Relaxed structures: Sr2YSbO6

In Sr2YSbO6, every Y atom was replaced by Al or Ga. Each began in the structure of Sr2YSbO6, and the atoms and the lattice relaxed within its symmetry.

Sr2YSbO6 (Fm-3m), unstable to distortion according to a learned potential, relaxed in r2SCAN (VASP):
{"group": "Fm-3m", "cell": {"a": 8.311}, "sites": [["O", "24e", 0, 0, 0.2631], ["Sb", "4b", 0, 0, 0.5], ["Sr", "8c", 0.25, 0.25, 0.25], ["Y", "4a", 0, 0, 0]]}

Sr2YSbO6 (Fm-3m), unstable to distortion according to a learned potential, relaxed in PBEsol (VASP):
{"group": "Fm-3m", "cell": {"a": 8.293}, "sites": [["O", "24e", 0, 0, 0.2618], ["Sb", "4b", 0, 0, 0.5], ["Sr", "8c", 0.25, 0.25, 0.25], ["Y", "4a", 0, 0, 0]]}

Sr2YSbO6 (Fm-3m), unstable to distortion according to a learned potential, relaxed in PBE (ABINIT):
{"group": "Fm-3m", "cell": {"a": 8.375}, "sites": [["O", "24e", 0, 0, 0.2624], ["Sb", "4b", 0, 0, 0.5], ["Sr", "8c", 0.25, 0.25, 0.25], ["Y", "4a", 0, 0, 0]]}

Sr2AlSbO6 (Fm-3m), relaxed in r2SCAN (VASP):
{"group": "Fm-3m", "cell": {"a": 7.775}, "sites": [["Al", "4a", 0, 0, 0], ["O", "24e", 0, 0, 0.2462], ["Sb", "4b", 0, 0, 0.5], ["Sr", "8c", 0.25, 0.25, 0.25]]}

Sr2GaSbO6 (Fm-3m), unstable to distortion according to a learned potential, relaxed in r2SCAN (VASP):
{"group": "Fm-3m", "cell": {"a": 7.887}, "sites": [["Ga", "4a", 0, 0, 0], ["O", "24e", 0, 0, 0.2502], ["Sb", "4b", 0, 0, 0.5], ["Sr", "8c", 0.25, 0.25, 0.25]]}

Sr2GaSbO6 (Fm-3m), unstable to distortion according to a learned potential, relaxed in PBE (ABINIT):
{"group": "Fm-3m", "cell": {"a": 7.97}, "sites": [["Ga", "4a", 0, 0, 0], ["O", "24e", 0, 0, 0.2503], ["Sb", "4b", 0, 0, 0.5], ["Sr", "8c", 0.25, 0.25, 0.25]]}
